KNiP3O9 (R3)

The starting structure is Crystallography Open Database 1526546.

Method
VASP relaxed the atoms and the lattice in PBE+U, with PBE PAW potentials (O, P, K_sv, Ni_pv), a 520 eV cutoff, Gaussian smearing of 0.05 eV, U = 6.2 eV on Ni d and 4×4×4 k-points along the computed cell's own vectors. r2SCAN was run once at that geometry, with no U, from the same starting spins. The spins are collinear and spin–orbit coupling is left out, so no moment has an orbital part. An atom's moment is the part within a sphere round it, so the atoms' moments needn't add up to the cell's. In a test, such moments on V to Ni lay typically 0.2 to 0.4 μB from measured ordered moments. In a test, a search of spin orders like the one below ended with antiparallel spins for three in four known antiferromagnets, and with parallel ones for seven in eight ferromagnets.

Computing times, on virtual CPUs of a shared server
Method | k-points | Work | Runs | Total CPU time
PBE+U (VASP) | 4×4×4 | 1 cell of 14 atoms, relaxed | 6 | 1.8 h
r2SCAN (VASP) | 4×4×4 | 1 cell of 14 atoms, fixed geometry | 1 | 10 min
A total includes any relaxation, mostly from another method's geometry, and further runs for band edges, spin states, other properties or references, whose cells and meshes can differ.

The PBE+U formation energy is against the pure elements, each relaxed by the same method but with no U on Ni. It includes the fitted corrections of Wang et al. (2021) that the Materials Project uses: −0.687 eV for each O and −2.541 eV for each Ni. In a test on known compounds, such values lay typically 0.05 eV per atom from measured enthalpies, and over 0.18 in one case of ten. It doesn't show whether the crystal is stable against other compounds.

Structure
The crystal is trigonal (R3). Its 14-atom cell in fractional coordinates:
a, b, c = 6.362, 6.362, 6.362 Å; α, β, γ = 107.06°, 107.06°, 107.06°
O 0.6389 0.9031 0.9399
O 0.9399 0.6389 0.9031
O 0.9031 0.9399 0.6389
O 0.2787 0.8744 0.6221
O 0.6221 0.2787 0.8744
O 0.8744 0.6221 0.2787
O 0.3633 0.0961 0.0666
O 0.0666 0.3633 0.0961
O 0.0961 0.0666 0.3633
P 0.4793 0.0327 0.8977
P 0.8977 0.4793 0.0327
P 0.0327 0.8977 0.4793
K 0.4925 0.4925 0.4925
Ni 0.0004 0.0004 0.0004

Spin moments in μB, in the same order of atoms:
PBE+U: 0.02 0.02 0.02 0.00 0.00 0.00 0.02 0.02 0.02 0.00 0.00 0.00 0.00 1.83
r2SCAN: 0.03 0.03 0.03 0.00 0.00 0.00 0.03 0.03 0.03 0.01 0.01 0.01 0.00 1.75

Results
Property | Method and value
Net spin moment of the 14-atom cell | PBE+U gives 2.00 μB, r2SCAN gives 2.00 μB
Formation energy | PBE+U gives −2.534 eV/atom
Volume | PBE+U gives 15.29 Å³ per atom

In PBE+U the state given has parallel spins, and a gap at the computed k-points. Its spins started with sizes of 3 μB on Ni. The crystal was first relaxed from a start with parallel spins, and two other patterns of signs were then tried at that geometry. The first state is the one given. The nearest other had antiparallel spins that cancel, and lay within 1 meV per atom of Ni of it, above or below. So small a difference leaves the true order open. The relaxation kept the symmetry of the atoms and their starting spins. Any distortions of under 0.02 Å were then averaged out.

Experiment
The measured lattice constant a is 10.076 Å (Crystallography Open Database entry 1526546, 2000), while PBE+U gives 10.232 Å. The measured lattice constant c is 6.9623 Å (Crystallography Open Database entry 1526546, 2000), while PBE+U gives 7.083 Å.